Relaxed structures: WMoS4

In a sheet of WMoS4, every W atom was replaced by V or Nb. Each began in the structure of WMoS4, and the atoms and the in-plane lattice relaxed within its symmetry.

A sheet of VMoS4, spin-polarized, relaxed in PBE (GPAW):
12
Lattice="11.0614 0 0 0 3.1856 0 0 0 16.1013" pbc="T T F"
S 7.368 0 6.489
S 4.581 1.593 6.54
S 10.168 1.593 6.516
S 1.859 0 6.582
V 3.731 0 8.051
Mo 9.208 0 8.051
V 0.909 1.593 8.051
Mo 6.458 1.593 8.051
S 1.859 0 9.519
S 7.368 0 9.612
S 4.581 1.593 9.561
S 10.168 1.593 9.585

A sheet of VMoS4, held on the lattice of WMoS4, spin-polarized, relaxed in PBE (GPAW):
12
Lattice="11.0347 0 0 0 3.1847 0 0 0 16.1424" pbc="T T F"
S 7.351 0 6.509
S 10.144 1.592 6.536
S 1.854 0 6.603
S 4.569 1.592 6.56
V 3.722 0 8.072
Mo 9.187 0 8.072
V 0.906 1.592 8.072
Mo 6.443 1.592 8.072
S 1.854 0 9.541
S 7.351 0 9.635
S 4.569 1.592 9.584
S 10.144 1.592 9.608
